Relaxed structures: ZrNiGe2

In ZrNiGe2, every Ni atom was replaced by Co, Pd or Pt. Each began in the structure of ZrNiGe2, and the atoms and the lattice relaxed within its symmetry.

ZrNiGe2 (Pmc21), relaxed in PBEsol (VASP):
{"group": "Pmc2_1", "cell": {"a": 3.045, "b": 6.794, "c": 6.207}, "sites": [["Ge", "2a", 0, 0.3444, 0.1879], ["Ge", "2b", 0.5, 0.2492, 0.8178], ["Ni", "2b", 0.5, 0.4338, 0.4941], ["Zr", "2a", 0, 0.0612, 0.5002]]}

ZrNiGe2 (Pmc21), relaxed in revTPSS (VASP):
{"group": "Pmc2_1", "cell": {"a": 3.001, "b": 6.782, "c": 6.195}, "sites": [["Ge", "2a", 0, 0.3435, 0.1873], ["Ge", "2b", 0.5, 0.2516, 0.8186], ["Ni", "2b", 0.5, 0.4325, 0.4935], ["Zr", "2a", 0, 0.0608, 0.5007]]}

ZrPtGe2 (Pmc21), relaxed in revTPSS (VASP):
{"group": "Pmc2_1", "cell": {"a": 3.109, "b": 6.884, "c": 6.449}, "sites": [["Ge", "2a", 0, 0.3251, 0.1834], ["Ge", "2b", 0.5, 0.2326, 0.8213], ["Pt", "2b", 0.5, 0.4304, 0.4926], ["Zr", "2a", 0, 0.0596, 0.5028]]}

ZrPtGe2 (Pmc21), held on the lattice of ZrNiGe2, relaxed in PBEsol (VASP):
{"group": "Pmc2_1", "cell": {"a": 3.045, "b": 6.794, "c": 6.207}, "sites": [["Ge", "2a", 0, 0.3216, 0.1797], ["Ge", "2b", 0.5, 0.2308, 0.8246], ["Pt", "2b", 0.5, 0.4282, 0.4918], ["Zr", "2a", 0, 0.0579, 0.5039]]}
